Relaxed structures: Ge3Si3N8

In Ge3Si3N8, one Ge atom in 6 (site 2 of 3) was replaced by Al, Ga or Sb. All runs used one cell of 28 atoms, in which the atoms and the lattice relaxed.

Al substituting for Ge (site 2 of 3) in Ge3Si3N8 (Pm), 1 in 6, spin-polarized, relaxed in PBEsol (VASP):
28
Lattice="0 -5.9838 0 7.827 0 0.0253 3.9355 2.9919 6.8416" pbc="T T T"
N 5.371 -2.992 0.305
N 5.371 0 0.305
Si 5.339 -4.488 1.231
Si 5.354 -1.496 1.225
Si 2.273 -4.488 1.62
Si 2.262 -1.496 1.622
N 1.417 -2.991 2.078
N 1.417 -0.001 2.078
N 3.902 -4.488 2.19
N 3.909 -1.496 2.219
N 6.794 -4.488 2.261
N 6.793 -1.496 2.262
Si 7.605 -2.993 2.78
Si 7.605 0.001 2.78
Ge 4.195 -1.496 4.045
Al 4.169 1.496 4.005
N 5.033 -2.995 4.524
N 7.822 -2.984 4.523
N 5.033 0.004 4.524
N 7.822 -0.008 4.523
N 10.344 -1.496 4.793
N 10.347 1.496 4.798
Ge 9.493 -3.004 5.299
Ge 9.493 0.012 5.299
Ge 6.391 -2.987 5.691
Ge 6.391 -0.005 5.691
N 6.347 -1.496 6.733
N 6.382 1.496 6.736

Ga substituting for Ge (site 2 of 3) in Ge3Si3N8 (Pm), 1 in 6, spin-polarized, relaxed in PBEsol (VASP):
28
Lattice="0 -5.9951 0 7.8483 0 0.0261 3.9468 2.9976 6.8515" pbc="T T T"
N 5.389 -2.997 0.307
N 5.389 -0.001 0.307
Si 5.363 -4.496 1.229
Si 5.372 -1.499 1.229
Si 2.271 -4.496 1.62
Si 2.268 -1.499 1.625
N 1.421 -2.996 2.081
N 1.421 -0.002 2.081
N 3.91 -4.496 2.162
N 3.92 -1.499 2.222
N 6.815 -4.496 2.265
N 6.816 -1.499 2.26
Si 7.626 -2.997 2.786
Si 7.626 0 2.786
Ga 4.188 1.499 4.016
Ge 4.196 -1.499 4.05
N 5.064 -2.972 4.539
N 7.841 -2.986 4.53
N 5.064 -0.026 4.539
N 7.841 -0.012 4.53
N 10.368 -1.499 4.8
N 10.335 1.499 4.802
Ge 9.509 -3.003 5.309
Ge 9.509 0.006 5.309
Ge 6.42 -2.99 5.706
Ge 6.42 -0.008 5.706
N 6.371 -1.499 6.746
N 6.398 1.499 6.745

Sb substituting for Ge (site 2 of 3) in Ge3Si3N8 (Pm), 1 in 6, relaxed in PBEsol (VASP):
28
Lattice="0 -6.0707 0 7.8237 0 0.1456 4.0386 3.0353 6.8815" pbc="T T T"
N 5.445 -3.011 0.28
N 5.445 -0.025 0.28
Si 5.422 -4.553 1.147
Si 5.416 -1.518 1.242
Si 2.331 -4.553 1.688
Si 2.357 -1.518 1.727
N 3.996 -4.553 2.135
N 1.476 -3.037 2.064
N 1.476 0.001 2.064
N 6.839 -4.553 2.251
N 4.03 -1.518 2.338
N 6.835 -1.518 2.315
Si 7.647 -3.037 2.823
Si 7.647 0.001 2.823
Sb 4.502 1.518 4.09
Ge 4.179 -1.518 4.198
N 7.788 -3.06 4.56
N 7.788 0.025 4.56
N 10.212 -1.518 4.682
N 10.321 1.518 4.669
N 4.813 -2.882 5.191
N 4.813 -0.153 5.191
Ge 9.484 -3.063 5.293
Ge 9.484 0.028 5.293
Ge 6.512 -3.016 5.868
Ge 6.512 -0.019 5.868
N 6.682 -1.518 6.868
N 6.619 1.518 6.872
